Relaxed structures: Cu2HgSiS2Se2

In Cu2HgSiS2Se2, every Cu atom was replaced by Li or Au. Each began in the structure of Cu2HgSiS2Se2, and the atoms and the lattice relaxed within its symmetry.

Cu2HgSiS2Se2 (Fmm2), relaxed in PBEsol (VASP):
{"group": "Fmm2", "cell": {"a": 7.853, "b": 7.898, "c": 10.545}, "sites": [["Cu", "8b", 0.25, 0.25, 0.0003], ["Hg", "4a", 0, 0, 0.2357], ["S", "8d", 0.2185, 0, 0.6033], ["Se", "8c", 0, 0.2214, 0.8701], ["Si", "4a", 0, 0, 0.7281]]}

Cu2HgSiS2Se2 (Fmm2), relaxed in LDA (GPAW):
{"group": "Fmm2", "cell": {"a": 7.762, "b": 7.811, "c": 10.476}, "sites": [["Cu", "8b", 0.25, 0.25, 0.0002], ["Hg", "4a", 0, 0, 0.2339], ["S", "8d", 0.2194, 0, 0.6031], ["Se", "8c", 0, 0.223, 0.8707], ["Si", "4a", 0, 0, 0.7293]]}

Cu2HgSiS2Se2 (Fmm2), relaxed in HSE06 (VASP):
{"group": "Fmm2", "cell": {"a": 7.893, "b": 7.976, "c": 10.729}, "sites": [["Cu", "8b", 0.25, 0.25, 0.4994], ["Hg", "4a", 0, 0, 0.2389], ["S", "8d", 0.2168, 0, 0.6076], ["Se", "8c", 0, 0.2191, 0.8653], ["Si", "4a", 0, 0, 0.7277]]}

Cu2HgSiS2Se2 (Fmm2), relaxed in r2SCAN0 (VASP):
{"group": "Fmm2", "cell": {"a": 7.846, "b": 7.936, "c": 10.654}, "sites": [["Cu", "8b", 0.25, 0.25, 0.4996], ["Hg", "4a", 0, 0, 0.2388], ["S", "8d", 0.217, 0, 0.6074], ["Se", "8c", 0, 0.2192, 0.8652], ["Si", "4a", 0, 0, 0.7279]]}

Cu2HgSiS2Se2 (Fmm2), relaxed in PBEsol+D3 (SIESTA):
{"group": "Fmm2", "cell": {"a": 7.823, "b": 7.907, "c": 10.505}, "sites": [["Cu", "8b", 0.25, 0.25, 0.0026], ["Hg", "4a", 0, 0, 0.2313], ["S", "8d", 0.2189, 0, 0.603], ["Se", "8c", 0, 0.2234, 0.8696], ["Si", "4a", 0, 0, 0.7295]]}

Li2HgSiS2Se2 (Fmm2), relaxed in PBEsol (VASP):
{"group": "Fmm2", "cell": {"a": 7.813, "b": 8.011, "c": 11.188}, "sites": [["Hg", "4a", 0, 0, 0.2389], ["Li", "8b", 0.25, 0.25, 0.4982], ["S", "8d", 0.2169, 0, 0.6131], ["Se", "8c", 0, 0.2184, 0.8602], ["Si", "4a", 0, 0, 0.7292]]}

Li2HgSiS2Se2 (Fmm2), relaxed in r2SCAN0 (VASP):
{"group": "Fmm2", "cell": {"a": 7.831, "b": 8.006, "c": 11.204}, "sites": [["Hg", "4a", 0, 0, 0.2411], ["Li", "8b", 0.25, 0.25, 0.4977], ["S", "8d", 0.2158, 0, 0.6146], ["Se", "8c", 0, 0.2169, 0.8584], ["Si", "4a", 0, 0, 0.7285]]}

Li2HgSiS2Se2 (Fmm2), relaxed in PBEsol+D3 (SIESTA):
{"group": "Fmm2", "cell": {"a": 7.799, "b": 8.032, "c": 10.901}, "sites": [["Hg", "4a", 0, 0, 0.2349], ["Li", "8b", 0.25, 0.25, 0.499], ["S", "8d", 0.2172, 0, 0.6094], ["Se", "8c", 0, 0.2204, 0.8642], ["Si", "4a", 0, 0, 0.731]]}

Au2HgSiS2Se2 (Fmm2), unstable to distortion according to a learned potential, relaxed in PBEsol (VASP):
{"group": "Fmm2", "cell": {"a": 8.005, "b": 8.31, "c": 11.149}, "sites": [["Au", "8b", 0.25, 0.25, 0.0077], ["Hg", "4a", 0, 0, 0.2458], ["S", "8d", 0.2211, 0, 0.6108], ["Se", "8c", 0, 0.2172, 0.8529], ["Si", "4a", 0, 0, 0.7225]]}

Au2HgSiS2Se2 (Fmm2), unstable to distortion according to a learned potential, relaxed in LDA (GPAW):
{"group": "Fmm2", "cell": {"a": 7.93, "b": 8.22, "c": 11.121}, "sites": [["Au", "8b", 0.25, 0.25, 0.0049], ["Hg", "4a", 0, 0, 0.2418], ["S", "8d", 0.2216, 0, 0.6132], ["Se", "8c", 0, 0.2197, 0.8537], ["Si", "4a", 0, 0, 0.7256]]}

Au2HgSiS2Se2 (Fmm2), unstable to distortion according to a learned potential, relaxed in r2SCAN (VASP):
{"group": "Fmm2", "cell": {"a": 8.037, "b": 8.422, "c": 11.26}, "sites": [["Au", "8b", 0.25, 0.25, 0.0149], ["Hg", "4a", 0, 0, 0.2522], ["S", "8d", 0.2197, 0, 0.6083], ["Se", "8c", 0, 0.2127, 0.8471], ["Si", "4a", 0, 0, 0.7182]]}

Au2HgSiS2Se2 (Fmm2), unstable to distortion according to a learned potential, relaxed in r2SCAN0 (VASP):
{"group": "Fmm2", "cell": {"a": 7.943, "b": 8.301, "c": 11.335}, "sites": [["Au", "8b", 0.25, 0.25, 0.0111], ["Hg", "4a", 0, 0, 0.2479], ["S", "8d", 0.2194, 0, 0.6126], ["Se", "8c", 0, 0.215, 0.8473], ["Si", "4a", 0, 0, 0.7214]]}

Au2HgSiS2Se2 (Fmm2), unstable to distortion according to a learned potential, relaxed in PBEsol+D3 (SIESTA):
{"group": "Fmm2", "cell": {"a": 7.791, "b": 8.397, "c": 11.147}, "sites": [["Au", "8b", 0.25, 0.25, 0.0133], ["Hg", "4a", 0, 0, 0.2374], ["S", "8d", 0.222, 0, 0.6094], ["Se", "8c", 0, 0.2202, 0.8504], ["Si", "4a", 0, 0, 0.7274]]}
